Computed properties of BaSrZn2Sn2 (P-3m1)

The starting structure is a calculated one from the Open Quantum Materials Database.

Method
PBEsol: plane-wave DFT, gave the structure
HSE06: hybrid DFT, relaxed for itself

Computing times, on virtual CPUs of a shared AMD EPYC server
Method | k-points | One run
PBEsol | 9×9×4 | 27 s on 1 CPU
r2SCAN | 9×9×4 | 51 s on 1 CPU
HSE06 | 7×7×3 | 38 s on 4 CPUs
One run is the wall time to compute the 6-atom cell from scratch, at fixed geometry with those k-points, plus any analysis of its bands, orbitals and charges, which differs between methods.

The plasma energy is the unscreened one, from the bands' slopes on the Fermi surface, which was sampled on a fine grid of its own, and not on the k-mesh. It is not the plasmon's energy, which is shifted by transitions between bands. Among metals that have been measured, Drude fits to optical data mostly come within 10% of such values for simple and noble metals. They are up to about 40% lower for transition metals and their compounds, and lower still for strongly correlated ones. The mean over directions is a root mean square, and can be far from the value in any one direction: here the values in the basal plane and along c differ by a factor of up to 2.2. The product ρλ of resistivity and mean free path follows from the Fermi surface alone, which was sampled on a fine grid of its own, and not on the k-mesh. It assumes one mean free path λ for all electrons, and gives neither ρ nor λ by itself. The smaller it is, the less resistivity a thin film's or wire's surfaces add. As a guide to real films it is rough: among metals that have been measured, fits to resistivity against thickness match it for some, and are larger for most, at times tenfold. The mean over directions is a harmonic one, and can be far from the value in any one direction: here the values in the basal plane and along c differ by a factor of up to 3.5. HSE06 tends to make a metal's bands too wide and its moments too large, so a GGA is often nearer to measurement.

Structure
Trigonal, P-3m1 (No. 164), with a = 4.621 Å, c = 9.305 Å
Zn 2d (1/3, 2/3, 0.267)
Sr 1b (0, 0, 1/2)
Sn 2d (2/3, 1/3, 0.260)
Ba 1a (0, 0, 0)

Properties
Method | Formation energy (eV/atom) | Volume per atom (Å³) | Drude plasma energy (mean over directions), in eV | Resistivity times mean free path, ρλ (mean over directions), in 10⁻¹⁶ Ω m²
PBEsol | −0.546 | 28.68 | 1.58 | 77.9
HSE06 | −0.589 | 30.13 | n/a | n/a

It has no band gap in PBEsol. It has none in HSE06 either.

Stability
At 0 K, PBEsol finds no imaginary vibration in a supercell of 108 atoms.